Relaxed structures: Pb3V2O8

In Pb3V2O8, one Pb atom in 6 (8-fold site) was replaced by Al, In or Bi. All runs used one cell of 26 atoms, in which the atoms and the lattice relaxed.

Pb3V2O8 (C2), relaxed in PBEsol (VASP):
{"group": "C2", "cell": {"a": 9.355, "b": 6.237, "c": 7.438, "beta": 116.99}, "sites": [["O", "4c", 0.0265, 0.2724, 0.2961], ["O", "4c", 0.0423, 0.7016, 0.2382], ["O", "4c", 0.2045, 0.5507, 0.671], ["O", "4c", 0.2276, 0.4496, 0.0412], ["Pb", "2a", 0, 0.996, 0], ["Pb", "4c", 0.2205, 0.9435, 0.6112], ["V", "4c", 0.0931, 0.4959, 0.7963]]}

Al substituting for Pb (8-fold site) in Pb3V2O8 (C2), 1 in 6, spin-polarized, relaxed in PBEsol (VASP):
{"group": "C2", "cell": {"a": 14.503, "b": 6.343, "c": 8.746, "beta": 104.9}, "sites": [["Al", "2b", 0, 0.3136, 0.5], ["O", "4c", 0.0011, 0.4486, 0.6785], ["O", "4c", 0.0041, 0.9124, 0.7272], ["O", "4c", 0.0977, 0.6999, 0.0897], ["O", "4c", 0.1056, 0.1525, 0.5531], ["O", "4c", 0.1285, 0.3009, 0.1637], ["O", "4c", 0.1712, 0.7402, 0.6895], ["O", "4c", 0.1754, 0.0747, 0.8948], ["O", "4c", 0.192, 0.6049, 0.3973], ["Pb", "2a", 0, 0.9971, 0], ["Pb", "4c", 0.1678, 0.4697, 0.9322], ["Pb", "4c", 0.1949, 0.0208, 0.3677], ["V", "4c", 0.0978, 0.5283, 0.2484], ["V", "4c", 0.1159, 0.9654, 0.7139]]}

In substituting for Pb (8-fold site) in Pb3V2O8 (C2), 1 in 6, spin-polarized, relaxed in PBEsol (VASP):
{"group": "C2", "cell": {"a": 13.537, "b": 6.117, "c": 9.333, "beta": 102.28}, "sites": [["In", "2b", 0, 0.4938, 0.5], ["O", "4c", 0.0126, 0.4609, 0.7769], ["O", "4c", 0.0229, 0.967, 0.2866], ["O", "4c", 0.1123, 0.2213, 0.5772], ["O", "4c", 0.1212, 0.6993, 0.0753], ["O", "4c", 0.1254, 0.7636, 0.5969], ["O", "4c", 0.1461, 0.2614, 0.1151], ["O", "4c", 0.168, 0.037, 0.8618], ["O", "4c", 0.1829, 0.5454, 0.3645], ["Pb", "2a", 0, 0.9923, 0], ["Pb", "4c", 0.1905, 0.4422, 0.9086], ["Pb", "4c", 0.1942, 0.9418, 0.409], ["V", "4c", 0.0969, 0.9992, 0.6882], ["V", "4c", 0.1078, 0.4913, 0.1962]]}

Bi substituting for Pb (8-fold site) in Pb3V2O8 (C2), 1 in 6, spin-polarized, relaxed in PBEsol (VASP):
{"group": "C2", "cell": {"a": 13.465, "b": 6.206, "c": 9.304, "beta": 101.33}, "sites": [["Bi", "2b", 0, 0.4848, 0.5], ["O", "4c", 0.0189, 0.445, 0.7701], ["O", "4c", 0.0227, 0.9489, 0.2877], ["O", "4c", 0.1121, 0.2115, 0.5664], ["O", "4c", 0.1161, 0.6949, 0.0736], ["O", "4c", 0.139, 0.7752, 0.6117], ["O", "4c", 0.147, 0.2677, 0.1221], ["O", "4c", 0.1664, 0.052, 0.8635], ["O", "4c", 0.1685, 0.5522, 0.3724], ["Pb", "2a", 0, 0.9933, 0], ["Pb", "4c", 0.193, 0.449, 0.9144], ["Pb", "4c", 0.1959, 0.9443, 0.4084], ["V", "4c", 0.0975, 0.0013, 0.6913], ["V", "4c", 0.1024, 0.4924, 0.1984]]}
